Crystal record: Ir2Sb (Fm-3m)

Ir2Sb was derived from Ir2P (Fm-3m) by replacing P by Sb.

We optimised the atoms and lattice with plane-wave PBEsol in VASP, keeping the symmetry. For comparison we relaxed it with the machine-learned potential MACE-MPA-0.

Computing times, on virtual CPUs of a shared server
Method | k-points | One run
PBEsol (VASP) | 11×11×11 | 24 s on 1 CPU
r2SCAN (VASP) | 11×11×11 | 60 s on 1 CPU
MACE-MPA-0 | n/a | under 1 s on 1 CPU
One run is the wall time to compute the 3-atom cell from scratch, at fixed geometry with those k-points, plus any analysis of its bands, orbitals and charges, which differs between methods.

The plasma energy is the unscreened one, from the bands' slopes on the Fermi surface, which was sampled on a fine grid of its own, and not on the k-mesh. It is not the plasmon's energy, which is shifted by transitions between bands. Among metals that have been measured, Drude fits to optical data mostly come within 10% of such values for simple and noble metals. They are up to about 40% lower for transition metals and their compounds, and lower still for strongly correlated ones. Spin-orbit coupling can matter with Ir: in tests on metals with 5d elements, it lowered the plasma energy by 5% typically and 17% at most. The product ρλ of resistivity and mean free path follows from the Fermi surface alone, which was sampled on a fine grid of its own, and not on the k-mesh. It assumes one mean free path λ for all electrons, and gives neither ρ nor λ by itself. The smaller it is, the less resistivity a thin film's or wire's surfaces add. As a guide to real films it is rough: among metals that have been measured, fits to resistivity against thickness match it for some, and are larger for most, at times tenfold. Spin-orbit coupling can matter with Ir: in tests on W and Pt, it raised ρλ by 10 to 25%.

The crystal is cubic (Fm-3m). Its primitive cell in fractional coordinates:
a, b, c = 4.246, 4.246, 4.246 Å; α, β, γ = 60°, 60°, 60°
Sb 0 0 0
Ir 0.25 0.25 0.25
Ir 0.75 0.75 0.75

At 0 K, PBEsol finds no imaginary vibration at the zone centre. In PBEsol it is unstable against its elements.

Formation energy (eV/atom): PBEsol gives 0.193, MACE-MPA-0 gives 0.175
Volume per atom (Å³): PBEsol gives 18.04, MACE-MPA-0 gives 18.34
Drude plasma energy (mean over directions), in eV: PBEsol gives 6.79
Resistivity times mean free path, ρλ (mean over directions), in 10⁻¹⁶ Ω m²: PBEsol gives 10.56

It has no band gap in PBEsol, and the states at the Fermi level are mainly Ir d. Local-orbital PBE in the program SIESTA disagrees on the formation energy, giving 0.361 eV/atom.